Relaxed structures: YNi2Si2

Films of YNi2Si2 with (100) faces were cut to different thicknesses. Each has the bulk's composition, and bare surfaces. The in-plane lattice was held at the bulk's, and all atoms relaxed.

The (100) surface of YNi2Si2 (I4/mmm), 7.9 Å film, relaxed in PBEsol:
20
Lattice="9.4427 0 0 0 3.926 0 0 0 18.8896" pbc="T T F"
Si 1.282 1.963 6.369
Si 8.161 1.963 6.369
Y 4.721 1.963 6.588
Ni 2.305 0 6.693
Ni 7.138 0 6.693
Y 0 0 8.374
Ni 2.359 1.963 8.443
Ni 7.084 1.963 8.443
Si 3.542 0 8.515
Si 5.901 0 8.515
Ni 2.363 0 10.447
Ni 7.08 0 10.447
Si 1.18 1.963 10.375
Si 8.263 1.963 10.375
Y 4.721 1.963 10.516
Ni 2.416 1.963 12.196
Ni 7.026 1.963 12.196
Y 0 0 12.302
Si 3.44 0 12.52
Si 6.003 0 12.52
